Crystal record: AgRbLi2Te2 (P4mm)

AgRbLi2Te2 was built from CsRbLi2Te2 (P4mm) by replacing Cs by Ag.

Method
VASP relaxed the cell in PBEsol, with PBE PAW potentials (Li_sv, Rb_sv, Ag, Te), a 520 eV cutoff, Gaussian smearing of 0.02 eV. A copy was also relaxed with the machine-learned potential MACE-MPA-0, r2SCAN (GPAW) and the hybrid ωB97X (VASP).

Computing times, on virtual CPUs of a shared AMD EPYC server
Method | k-points | One run
PBEsol (VASP) | 6×6×4 | not given
r2SCAN (GPAW) | 6×6×4 | 2.6 min on 2 CPUs
ωB97X (VASP) | 4×4×2 | not given
MACE-MPA-0 | n/a | under 1 s on 1 CPU
One run is the wall time to compute the 6-atom cell from scratch, at fixed geometry with those k-points, plus any analysis of its bands, orbitals and charges, which differs between methods. Semilocal runs correct the energies, forces and stresses of ωB97X (VASP) for a coarse k-mesh, and a single run's time leaves them out.

An atom moved by 1.1 Å as the cell relaxed, so its bonds may not be those that it was built with. The cell's proportions changed by 23% as it relaxed. A machine-learned potential finds that this structure, once disturbed, distorts and gains at least 29 meV per atom. Spin-orbit coupling is left out of the properties listed below, though the crystal holds Te. ωB97X is a long-range-corrected hybrid that was fitted to molecules, and leaves out a solid's screening. ωB97X typically makes a semiconductor's gap 4.2 eV too wide.

Structure
The crystal is tetragonal (P4mm). Its primitive cell in POSCAR format:
AgRbLi2Te2
1.0
4.3747 0 0
0 4.3747 0
0 0 8.7883
Li Rb Te Ag
2 1 2 1
Direct
0.5 0 0.683
0 0.5 0.683
0.5 0.5 0.3031
0 0 0.5076
0.5 0.5 0.8977
0 0 0.8788

Rb has 5 Te at 3.56 to 3.58 Å.

Properties
Method | Band gap (eV) | Formation energy (eV/atom) | Volume per atom (Å³) | Highest TO phonon at Γ (cm⁻¹)
PBEsol | 0.00 | −0.712 | 28.03 | 407
MACE-MPA-0 | n/a | −0.775 | 29.27 | 395
r2SCAN | 0.28 | −0.855 | 29.61 | 392
ωB97X | 4.52 | n/a | 30.00 | n/a

It has no band gap in PBEsol.

Stability
At 0 K, PBEsol finds almost no stiffness against one strain.